Relaxed structures: GeC

The crystal structure of GeC was changed from P3m1 to wurtzite, P63mc, rocksalt or zinc blende. The composition was held, and the atoms and the lattice relaxed within each structure's symmetry.

GeC (P3m1), relaxed in PBEsol+D3(BJ) (GPAW):
{"group": "P3m1", "cell": {"a": 3.218, "c": 26.352}, "sites": [["C", "1a", 0, 0, 0.2748], ["C", "1a", 0, 0, 0.4748], ["C", "1a", 0, 0, 0.6749], ["C", "1a", 0, 0, 0.875], ["C", "1b", "1/3", "2/3", 0.0751], ["C", "1b", "1/3", "2/3", 0.3751], ["C", "1b", "1/3", "2/3", 0.7752], ["C", "1c", "2/3", "1/3", 0.175], ["C", "1c", "2/3", "1/3", 0.5751], ["C", "1c", "2/3", "1/3", 0.9748], ["Ge", "1a", 0, 0, 0.1999], ["Ge", "1a", 0, 0, 0.4], ["Ge", "1a", 0, 0, 0.6001], ["Ge", "1a", 0, 0, 0.8002], ["Ge", "1b", "1/3", "2/3", 0.2999], ["Ge", "1b", "1/3", "2/3", 0.7], ["Ge", "1b", "1/3", "2/3", 0], ["Ge", "1c", "2/3", "1/3", 0.1001], ["Ge", "1c", "2/3", "1/3", 0.5], ["Ge", "1c", "2/3", "1/3", 0.9]]}

GeC (P63mc), started as wurtzite, relaxed in PBEsol+D3(BJ) (GPAW):
{"group": "P6_3mc", "cell": {"a": 3.213, "c": 5.286}, "sites": [["C", "2b", "1/3", "2/3", 0.8748], ["Ge", "2b", "1/3", "2/3", 0.5002]]}

GeC (Fm-3m), relaxed in PBEsol+D3(BJ) (GPAW):
{"group": "Fm-3m", "cell": {"a": 4.311}, "sites": [["C", "4b", 0, 0, 0.5], ["Ge", "4a", 0, 0, 0]]}

GeC (F-43m), relaxed in PBEsol+D3(BJ) (GPAW):
{"group": "F-43m", "cell": {"a": 4.557}, "sites": [["C", "4a", 0, 0, 0], ["Ge", "4c", 0.25, 0.25, 0.25]]}
